Computed properties of Zr2SnPt3Se6Te6 (Cm)

Zr2SnPt3Se6Te6 was modelled from HfPt2Se3Te3 (P3m1; itself made from PtSe2 by substitution) by replacing Hf by Zr, then replacing 25% of the Pt by Sn in an ordered pattern.

We optimised the atoms and lattice with plane-wave rVV10 in the DFT code, keeping the symmetry. For comparison we relaxed it with r2SCAN+D3(BJ).

Computing times, on virtual CPUs of a shared AMD EPYC server
Method | k-points | One run
rVV10 | 8×8×8 | 2.8 min on 8 CPUs
r2SCAN+D3(BJ) | 8×8×8 | 2.2 min on 8 CPUs
One run is the wall time to compute the 18-atom cell from scratch, at fixed geometry with those k-points, plus any analysis of its bands, orbitals and charges, which differs between methods.

The density of states is a broadened average over interpolated bands, and can be 20% or more from the value at the Fermi level itself. The geometry comes from the rVV10 functional, which tends to make lattice constants too large, by up to about 3%.

Property | rVV10 | r2SCAN+D3(BJ)
Formation energy (eV/atom) | −0.501 | −0.630
Volume per atom (Å³) | 26.46 | 25.48
Density of states within 0.4 eV of E_F (states/eV per atom) | 0.30 | 0.22

It has no band gap in rVV10, and the states at the Fermi level are mainly Zr d, Te p and Se p.

Its rVV10 energy of mixing from ZrPt2Se3Te3 and ZrSn2Se3Te3 in the P3m1 structure is −18 meV/atom.

data_Zr2SnPt3Se6Te6
_symmetry_space_group_name_H-M 'Cm'
_symmetry_Int_Tables_number 8
_cell_length_a 35.799
_cell_length_b 3.953
_cell_length_c 6.854
_cell_angle_alpha 90
_cell_angle_beta 100.83
_cell_angle_gamma 90
loop_
_atom_site_label
_atom_site_fract_x
_atom_site_fract_y
_atom_site_fract_z
Se1 0.6184 0 0.9519
Se2 0.1194 0 0.4551
Se3 0.048 0 0.6939
Se4 0.551 0 0.24
Se5 0.9699 0 0.3253
Se6 0.4667 0 0.7773
Te1 0.7817 0 0.1133
Te2 0.2818 0 0.616
Te3 0.1969 0 0.864
Te4 0.6961 0 0.3625
Te5 0.3868 0 0.0531
Te6 0.8853 0 0.5499
Zr1 0.3337 0 0.3331
Zr2 0.8344 0 0.8335
Sn1 0.0086 0 0.0086
Pt1 0.5091 0 0.5092
Pt2 0.1558 0 0.1556
Pt3 0.6564 0 0.6578